Relaxed structures: PbGeCSi

Films of PbGeCSi with (11-20) faces were cut to different thicknesses. Each has the bulk's composition, and bare surfaces. Indices refer to the conventional cell of the ordered crystal (P3m1). The in-plane lattice was held at the bulk's, and all atoms relaxed.

The (11-20) surface of PbGeCSi (P3m1), 5.7 Å film, relaxed in PBEsol (GPAW):
12
Lattice="6.3056 0 0 0 6.5736 0 0 0 16.7953" pbc="T T F"
Ge 0.482 1.351 6.059
Pb 3.18 0.877 6.664
C 4.301 5.543 6.676
Si 6.06 5.715 6.77
Si 6.104 1.911 8.398
C 4.229 2.093 8.398
Ge 0.726 4.187 8.398
Pb 3.457 4.279 8.398
Si 6.06 5.715 10.026
Pb 3.18 0.877 10.131
C 4.301 5.543 10.119
Ge 0.482 1.351 10.737

The (11-20) surface of PbGeCSi (P3m1), 7.6 Å film, relaxed in PBEsol (GPAW):
16
Lattice="6.3056 0 0 0 6.5736 0 0 0 18.6929" pbc="T T F"
Ge 0.49 1.28 5.901
Pb 3.076 0.904 6.764
C 4.314 5.663 6.937
Si 6.076 5.801 6.945
Si 6.092 2.003 8.173
C 4.216 2.13 8.3
Ge 0.69 4.235 8.516
Pb 3.42 4.279 8.451
Ge 0.69 0.948 10.177
Pb 3.42 0.992 10.242
C 4.216 5.416 10.392
Si 6.092 5.29 10.52
Si 6.076 2.514 11.748
C 4.314 2.376 11.756
Pb 3.076 4.191 11.929
Ge 0.49 4.567 12.792
